Relaxed structures: CoNi3GeSi3

In CoNi3GeSi3, one Ni atom in 12 (10-fold site) was replaced by Ag or Au. All runs used one cell of 32 atoms, in which the atoms and the lattice relaxed.

CoNi3GeSi3 (Pmm2), relaxed in r2SCAN:
{"group": "Pmm2", "cell": {"a": 3.136, "b": 6.3, "c": 4.708}, "sites": [["Co", "1a", 0, 0, 0.3357], ["Ge", "1a", 0, 0, 0.8315], ["Ni", "1b", 0, 0.5, 0.3396], ["Ni", "2h", 0.5, 0.271, 0.658], ["Si", "1b", 0, 0.5, 0.8512], ["Si", "2h", 0.5, 0.2473, 0.163]]}

CoNi3GeSi3 (Pmm2), relaxed in PBEsol:
{"group": "Pmm2", "cell": {"a": 3.125, "b": 6.281, "c": 4.716}, "sites": [["Co", "1a", 0, 0, 0.3362], ["Ge", "1a", 0, 0, 0.831], ["Ni", "1b", 0, 0.5, 0.3399], ["Ni", "2h", 0.5, 0.2701, 0.6575], ["Si", "1b", 0, 0.5, 0.8503], ["Si", "2h", 0.5, 0.2471, 0.1638]]}

CoNi3GeSi3 (Pmm2), relaxed in r2SCAN+rVV10:
{"group": "Pmm2", "cell": {"a": 3.127, "b": 6.28, "c": 4.701}, "sites": [["Co", "1a", 0, 0, 0.3362], ["Ge", "1a", 0, 0, 0.8317], ["Ni", "1b", 0, 0.5, 0.3401], ["Ni", "2h", 0.5, 0.2705, 0.6575], ["Si", "1b", 0, 0.5, 0.8512], ["Si", "2h", 0.5, 0.2473, 0.1629]]}

Ag substituting for Ni (10-fold site) in CoNi3GeSi3 (Pmm2), 1 in 12, relaxed in r2SCAN:
{"group": "Fmm2", "cell": {"a": 12.507, "b": 12.909, "c": 9.454}, "sites": [["Ag", "4a", 0, 0, 0.9251], ["Co", "8b", 0.25, 0.25, 0.4187], ["Co", "8d", 0.2493, 0, 0.9171], ["Ge", "8b", 0.25, 0.25, 0.1644], ["Ge", "8d", 0.2498, 0, 0.6651], ["Ni", "4a", 0, 0, 0.4213], ["Ni", "8c", 0, 0.2483, 0.919], ["Ni", "16e", 0.1148, 0.1263, 0.5783], ["Ni", "16e", 0.1164, 0.127, 0.0816], ["Si", "4a", 0, 0, 0.1851], ["Si", "4a", 0, 0, 0.6638], ["Si", "8c", 0, 0.25, 0.1753], ["Si", "16e", 0.1264, 0.1252, 0.3327], ["Si", "16e", 0.134, 0.1317, 0.8288]]}

Ag substituting for Ni (10-fold site) in CoNi3GeSi3 (Pmm2), 1 in 12, relaxed in PBEsol:
{"group": "Fmm2", "cell": {"a": 12.465, "b": 12.845, "c": 9.471}, "sites": [["Ag", "4a", 0, 0, 0.9254], ["Co", "8b", 0.25, 0.25, 0.4189], ["Co", "8d", 0.2492, 0, 0.9173], ["Ge", "8b", 0.25, 0.25, 0.1642], ["Ge", "8d", 0.2497, 0, 0.6648], ["Ni", "4a", 0, 0, 0.4214], ["Ni", "8c", 0, 0.2484, 0.9192], ["Ni", "16e", 0.1152, 0.1262, 0.578], ["Ni", "16e", 0.1167, 0.1269, 0.0813], ["Si", "4a", 0, 0, 0.1846], ["Si", "4a", 0, 0, 0.6641], ["Si", "8c", 0, 0.25, 0.6748], ["Si", "16e", 0.1266, 0.1251, 0.333], ["Si", "16e", 0.1335, 0.1312, 0.8292]]}

Ag substituting for Ni (10-fold site) in CoNi3GeSi3 (Pmm2), 1 in 12, relaxed in r2SCAN+rVV10:
{"group": "Fmm2", "cell": {"a": 12.461, "b": 12.873, "c": 9.441}, "sites": [["Ag", "4a", 0, 0, 0.9253], ["Co", "8b", 0.25, 0.25, 0.4189], ["Co", "8d", 0.2493, 0, 0.9174], ["Ge", "8b", 0.25, 0.25, 0.1645], ["Ge", "8d", 0.2498, 0, 0.6651], ["Ni", "4a", 0, 0, 0.4215], ["Ni", "8c", 0, 0.2483, 0.9193], ["Ni", "16e", 0.115, 0.1263, 0.578], ["Ni", "16e", 0.1166, 0.127, 0.0813], ["Si", "4a", 0, 0, 0.1852], ["Si", "4a", 0, 0, 0.664], ["Si", "8c", 0, 0.25, 0.1753], ["Si", "16e", 0.1264, 0.1252, 0.3326], ["Si", "16e", 0.1339, 0.1316, 0.8287]]}

Au substituting for Ni (10-fold site) in CoNi3GeSi3 (Pmm2), 1 in 12, relaxed in r2SCAN:
{"group": "Fmm2", "cell": {"a": 12.545, "b": 12.907, "c": 9.444}, "sites": [["Au", "4a", 0, 0, 0.9213], ["Co", "8b", 0.25, 0.25, 0.4189], ["Co", "8d", 0.2487, 0, 0.4176], ["Ge", "8b", 0.25, 0.25, 0.1646], ["Ge", "8d", 0.2493, 0, 0.6658], ["Ni", "4a", 0, 0, 0.4201], ["Ni", "8c", 0, 0.2496, 0.4195], ["Ni", "16e", 0.1148, 0.126, 0.5789], ["Ni", "16e", 0.1168, 0.1275, 0.0815], ["Si", "4a", 0, 0, 0.1831], ["Si", "4a", 0, 0, 0.6622], ["Si", "8c", 0, 0.2496, 0.6759], ["Si", "16e", 0.1264, 0.1249, 0.3324], ["Si", "16e", 0.134, 0.1318, 0.8294]]}

Au substituting for Ni (10-fold site) in CoNi3GeSi3 (Pmm2), 1 in 12, relaxed in PBEsol:
{"group": "Fmm2", "cell": {"a": 12.501, "b": 12.842, "c": 9.464}, "sites": [["Au", "4a", 0, 0, 0.9219], ["Co", "8b", 0.25, 0.25, 0.419], ["Co", "8d", 0.249, 0, 0.4177], ["Ge", "8b", 0.25, 0.25, 0.1643], ["Ge", "8d", 0.2494, 0, 0.6655], ["Ni", "4a", 0, 0, 0.4204], ["Ni", "8c", 0, 0.2497, 0.4197], ["Ni", "16e", 0.1153, 0.126, 0.5786], ["Ni", "16e", 0.1171, 0.1274, 0.0813], ["Si", "4a", 0, 0, 0.183], ["Si", "4a", 0, 0, 0.6624], ["Si", "8c", 0, 0.2496, 0.6754], ["Si", "16e", 0.1266, 0.125, 0.3328], ["Si", "16e", 0.1336, 0.1315, 0.8296]]}

Au substituting for Ni (10-fold site) in CoNi3GeSi3 (Pmm2), 1 in 12, relaxed in r2SCAN+rVV10:
{"group": "Fmm2", "cell": {"a": 12.497, "b": 12.872, "c": 9.432}, "sites": [["Au", "4a", 0, 0, 0.9216], ["Co", "8b", 0.25, 0.25, 0.4191], ["Co", "8d", 0.2488, 0, 0.4178], ["Ge", "8b", 0.25, 0.25, 0.1646], ["Ge", "8d", 0.2493, 0, 0.6658], ["Ni", "4a", 0, 0, 0.4205], ["Ni", "8c", 0, 0.2497, 0.4198], ["Ni", "16e", 0.115, 0.126, 0.5786], ["Ni", "16e", 0.117, 0.1275, 0.0813], ["Si", "4a", 0, 0, 0.1832], ["Si", "4a", 0, 0, 0.6624], ["Si", "8c", 0, 0.2496, 0.6759], ["Si", "16e", 0.1264, 0.125, 0.3323], ["Si", "16e", 0.1339, 0.1317, 0.8293]]}
